Relaxed structures: InGa2AlP4

The amount of Ge in InGa2AlP4 was varied, by putting it in place of one Ga atom (site 2 of 2) in cells of 32 and 16 atoms. In each cell the atoms and the lattice relaxed.

InGa2AlP4 (Cm), relaxed in PBEsol+D3 (GPAW):
{"group": "Cm", "cell": {"a": 14.573, "b": 3.911, "c": 6.764, "beta": 117.55}, "sites": [["Al", "2a", 0.2502, 0.5, 0.4154], ["Ga", "2a", 0.0032, 0, 0.3354], ["Ga", "2a", 0.4959, 0, 0.8298], ["In", "2a", 0.2485, 0, 0.9175], ["P", "2a", 0.0552, 0, 0.7239], ["P", "2a", 0.0647, 0.5, 0.2285], ["P", "2a", 0.312, 0, 0.6325], ["P", "2a", 0.3204, 0.5, 0.167]]}

Ge substituting for Ga (site 2 of 2) in InGa2AlP4 (Cm), 12.5% Ge, relaxed in r2SCAN (VASP):
32
Lattice="3.1749 -3.922 -6.0597 3.1749 3.922 -6.0597 11.4236 3.922 6.0722" pbc="T T T"
Ga 5.333 0 -10.088
P 8.912 0 -8.308
P 12.159 1.974 -7.762
P 4.867 0 -7.749
In 7.091 0 -6.56
P 7.323 -1.963 -5.039
P 7.323 1.963 -5.039
P 14.618 3.922 -5.026
P 3.384 -1.957 -4.684
P 3.384 1.957 -4.684
P 10.689 3.922 -4.682
P 10.662 0 -4.594
Ga 2.138 0 -4.026
Ga 9.445 1.97 -4.024
Al 5.514 -1.952 -3.552
Al 5.514 1.952 -3.552
Al 12.812 3.922 -3.534
P 5.724 0 -2.227
P 13.03 1.972 -2.208
P 13.03 5.872 -2.208
P 1.666 0 -1.688
P 8.984 1.948 -1.702
Ga 7.771 0 -1.03
Ga 15.09 1.968 -1.02
Ge 7.797 3.922 -0.995
Ga 15.09 5.876 -1.02
In 3.887 0 -0.504
In 11.2 1.964 -0.486
In 11.2 5.88 -0.486
P 11.417 3.922 1.047
Ga 6.27 1.952 2.036
Al 9.626 3.922 2.566

Ge substituting for Ga (site 2 of 2) in InGa2AlP4 (Cm), 12.5% Ge, relaxed in PBEsol (VASP):
32
Lattice="3.1679 -3.9174 -6.0367 3.1679 3.9174 -6.0367 11.3951 3.9174 6.0475" pbc="T T T"
Ga 5.325 0 -10.052
P 8.894 0 -8.261
P 4.853 0 -7.721
P 12.13 1.977 -7.734
In 7.066 0 -6.531
P 7.306 -1.962 -5.021
P 7.306 1.962 -5.021
P 14.586 3.917 -5.01
P 3.374 -1.956 -4.668
P 3.374 1.956 -4.668
P 10.66 3.917 -4.667
P 10.636 0 -4.597
Ga 2.142 0 -4.014
Ga 9.426 1.971 -4.015
Al 5.498 -1.95 -3.533
Al 5.498 1.95 -3.533
Al 12.779 3.917 -3.519
P 5.707 0 -2.211
P 12.998 1.968 -2.197
P 12.998 5.867 -2.197
P 1.658 0 -1.685
P 8.962 1.94 -1.697
Ga 7.75 0 -1.024
Ga 15.056 1.965 -1.016
Ge 7.789 3.917 -0.996
Ga 15.056 5.869 -1.016
In 3.869 0 -0.501
In 11.171 1.961 -0.484
In 11.171 5.874 -0.484
P 11.397 3.917 1.037
Ga 6.258 1.947 2.021
Al 9.603 3.917 2.551

Ge substituting for Ga (site 2 of 2) in InGa2AlP4 (Cm), 12.5% Ge, relaxed in PBEsol+D3 (GPAW):
32
Lattice="3.1613 -3.9099 -6.0241 3.1613 3.9099 -6.0241 11.3916 3.9099 6.0454" pbc="T T T"
Ga 5.315 0 -10.034
P 8.879 0 -8.238
P 4.855 0 -7.7
P 12.12 1.963 -7.702
In 7.055 0 -6.517
P 7.29 -1.957 -5.015
P 7.29 1.957 -5.015
P 14.565 3.91 -5
P 3.382 -1.953 -4.652
P 3.382 1.953 -4.652
P 10.639 0 -4.588
P 10.664 3.91 -4.648
Ga 2.14 0 -4.007
Ga 9.419 1.968 -4.003
Al 5.494 -1.948 -3.522
Al 5.494 1.948 -3.522
Al 12.77 3.91 -3.504
P 5.69 0 -2.204
P 12.975 1.964 -2.185
P 12.975 5.856 -2.185
P 1.667 0 -1.675
P 8.959 1.947 -1.678
Ga 7.742 0 -1.019
Ga 15.04 1.962 -1.003
Ge 7.776 3.91 -0.986
Ga 15.04 5.858 -1.003
In 3.864 0 -0.496
In 11.157 1.958 -0.476
In 11.157 5.862 -0.476
P 11.384 3.91 1.038
Ga 6.258 1.942 2.021
Al 9.597 3.91 2.553

Ge substituting for Ga (site 2 of 2) in InGa2AlP4 (Cm), 25% Ge, relaxed in r2SCAN (VASP):
16
Lattice="7.29 1.9779 -0.0144 4.0999 -1.9705 6.0848 3.1796 -3.9244 -6.0891" pbc="T T T"
Ga 9.427 -1.956 -4.068
Al 5.502 -1.954 -3.536
P 5.733 -3.935 -2.254
P 8.983 -1.922 -1.744
Ga 7.772 0.015 -1.057
Ge 7.811 -3.917 -1.015
In 11.197 -1.951 -0.523
In 3.895 0.008 -0.507
P 11.387 -3.917 1.016
P 4.123 -1.962 1.015
P 7.488 0.003 1.362
P 7.461 -3.942 1.46
Ga 6.249 -1.964 2.029
Al 9.616 0.004 2.507
P 9.821 -1.95 3.84
P 5.785 -1.993 4.36

Ge substituting for Ga (site 2 of 2) in InGa2AlP4 (Cm), 25% Ge, relaxed in PBEsol (VASP):
16
Lattice="7.2679 1.9753 -0.0163 4.0864 -1.97 6.0506 3.1732 -3.9253 -6.0582" pbc="T T T"
Ga 9.398 -1.959 -4.056
Al 5.488 -1.956 -3.519
P 5.725 -3.934 -2.234
P 8.951 -1.918 -1.735
Ge 7.803 -3.922 -1.013
Ga 7.746 0.012 -1.046
In 11.161 -1.95 -0.524
In 3.88 0.001 -0.506
P 11.354 -3.92 0.996
P 4.115 -1.963 1.008
P 7.437 -3.941 1.434
P 7.461 0.006 1.357
Ga 6.237 -1.96 2.014
Al 9.587 0.002 2.497
P 9.79 -1.953 3.819
P 5.763 -2.002 4.335

Ge substituting for Ga (site 2 of 2) in InGa2AlP4 (Cm), 25% Ge, relaxed in PBEsol+D3 (GPAW):
16
Lattice="7.2654 1.9734 -0.0088 4.0909 -1.967 6.0466 3.1615 -3.9053 -6.0395" pbc="T T T"
Ga 9.394 -1.947 -4.038
Al 5.48 -1.945 -3.504
P 5.709 -3.914 -2.216
P 8.952 -1.918 -1.711
Ge 7.783 -3.897 -0.999
Ga 7.737 0.019 -1.034
In 11.149 -1.94 -0.507
In 3.872 0.006 -0.499
P 11.344 -3.9 1.009
P 4.106 -1.954 1.005
P 7.451 -3.93 1.435
P 7.475 0.004 1.367
Ga 6.238 -1.952 2.018
Al 9.587 0.006 2.504
P 9.775 -1.943 3.826
P 5.768 -1.982 4.349
